Magnetic moments of Mo2CrC2 (P4/mbm)

The starting structure is that of Mo3B2 (P4/mbm), with the Mo on one of its sites replaced by Cr, and B replaced by C.

VASP relaxed the atoms and the lattice in PBE, with PBE PAW potentials (C, Cr_pv, Mo_pv), a 520 eV cutoff, Gaussian smearing of 0.1 eV and 5×5×9 k-points along the computed cell's own vectors. The spins are collinear and spin–orbit coupling is left out, so no moment has an orbital part. An atom's moment is the part within a sphere round it, so the atoms' moments needn't add up to the cell's.

Computing times, on virtual CPUs of a shared server
Method | k-points | Work | Runs | Total CPU time
PBE (VASP) | 5×5×9 | 1 cell of 10 atoms, relaxed | 8 | 2 h
A total includes any relaxation, mostly from another method's geometry, and further runs for band edges, spin states, other properties or references, whose cells and meshes can differ.

The PBE formation energy is against the pure elements, each relaxed by the same method, and has no fitted corrections. In a test on known compounds, such values lay typically 0.05 eV per atom from measured enthalpies, and over 0.18 in one case of ten.

The crystal is tetragonal (P4/mbm). Its 10-atom cell in POSCAR format:
Mo2CrC2
1.0
5.9004 0 0
0 5.9004 0
0 0 2.9363
C Cr Mo
4 2 4
Direct
0.1556 0.6556 0
0.8444 0.3444 0
0.6556 0.8444 0
0.3444 0.1556 0
0.5 0.5 0
0 0 0
0.6534 0.1534 0.5
0.3466 0.8466 0.5
0.1534 0.3466 0.5
0.8466 0.6534 0.5

Spin moments in μB, in the same order of atoms:
PBE: 0.00 0.00 0.00 0.00 0.00 0.00 0.00 0.00 0.00 0.00

Property | Method and value
Net spin moment of the 10-atom cell | PBE gives 0.00 μB
Formation energy | PBE gives 0.197 eV/atom
Volume | PBE gives 10.22 Å³ per atom

In PBE the state given has no atom with a moment of 0.1 μB or more, and no gap or one of under 0.1 eV. Its spins started with sizes of 3 μB on Cr. The crystal was first relaxed from a start with parallel spins, and two other patterns of signs were then tried at that geometry. Both ended with much the same moments as the first. An order that wasn't tried may lie lower. The relaxation kept the symmetry of the atoms and their starting spins. Any distortions of under 0.02 Å were then averaged out.

As the formation energy is positive, the crystal is unstable against its elements in this method.